Crystal record: PdSnTe4 (P21/c)

PdSnTe4 was modelled from PdSnSe4 (P-1) by relaxing it anew from a structure of space group P21/c, then replacing Se by Te.

Method
Our DFT code relaxed the cell in PBEsol, with our DFT code's soft PAW datasets, plane waves to 420 eV, Gaussian smearing of 0.1 eV. That geometry also served for the hybrid HSE06 (VASP). A copy was also relaxed with the machine-learned potential PET-MAD-S 1.6.

Computing times, on virtual CPUs of a shared AMD EPYC server
Method | k-points | One run
PBEsol (our DFT code) | 5×5×5 | 82 s on 1 CPU
r2SCAN (VASP) | 5×5×5 | not given
MS-B86bl (VASP) | 5×5×5 | not given
HSE06 (VASP) | 6×6×6 | not given
PET-MAD-S 1.6 | n/a | under 1 s on 1 CPU
One run is the wall time to compute the 12-atom cell from scratch, at fixed geometry with those k-points, plus any analysis of its bands, orbitals and charges, which differs between methods. HSE06 (VASP) takes its exact exchange from every second k-point along each axis.

HSE06 tends to make a metal's bands too wide and its moments too large, so a GGA is often nearer to measurement. The density of states is a broadened average over interpolated bands, and can be 20% or more from the value at the Fermi level itself.

Properties
Formation energy (eV/atom): PBEsol gives −0.179, PET-MAD-S 1.6 gives −0.185
Volume per atom (Å³): PBEsol gives 28.37, PET-MAD-S 1.6 gives 30.08
Bulk modulus (GPa): PET-MAD-S 1.6 gives 42
Density of states within 0.4 eV of E_F (states/eV per atom): PBEsol gives 0.54, HSE06 gives 0.43

It has no band gap in PBEsol. It has none in HSE06 either. The hybrid HSE06 in our DFT code has no result, as it relaxes the crystal to another structure.

Stability
At 0 K, PET-MAD-S 1.6 finds no imaginary vibration in a supercell of 24 atoms.

Structure
The crystal is monoclinic (P21/c). Its primitive cell in POSCAR format:
PdSnTe4
1.0
7.2553 0 -0.139
0 6.7856 0
-0.2374 0 6.919
Te Pd Sn
8 2 2
Direct
0.0895 0.6356 0.8718
0.9105 0.3644 0.1282
0.9105 0.1356 0.6282
0.0895 0.8644 0.3718
0.3459 0.088 0.8984
0.6541 0.912 0.1016
0.6541 0.588 0.6016
0.3459 0.412 0.3984
0 0.5 0.5
0 0 0
0.5 0.5 0
0.5 0 0.5